Relaxed structures: MnTiF6

In MnTiF6, every Mn atom was replaced by Fe or Zn. Each began in the structure of MnTiF6, and the atoms and the lattice relaxed within its symmetry.

ZnTiF6 (P-1), relaxed in PBEsol:
{"group": "P-1", "cell": {"a": 5.333, "b": 5.334, "c": 5.437, "alpha": 60.64, "beta": 60.65, "gamma": 60.0}, "sites": [["F", "2i", 0.1881, 0.7405, 0.7398], ["F", "2i", 0.2604, 0.6679, 0.2592], ["F", "2i", 0.3313, 0.1883, 0.741], ["Ti", "1h", 0.5, 0.5, 0.5], ["Zn", "1a", 0, 0, 0]]}

FeTiF6 (P-1), held on the lattice of MnTiF6, spin-polarized, relaxed in PBEsol:
{"group": "P-1", "cell": {"a": 5.425, "b": 5.426, "c": 5.532, "alpha": 60.63, "beta": 89.94, "gamma": 60.01}, "sites": [["F", "2i", 0.228, 0.0204, 0.2662], ["F", "2i", 0.2557, 0.0403, 0.7394], ["F", "2i", 0.2877, 0.4845, 0.2514], ["Fe", "1a", 0, 0, 0], ["Ti", "1f", 0.5, 0, 0.5]]}
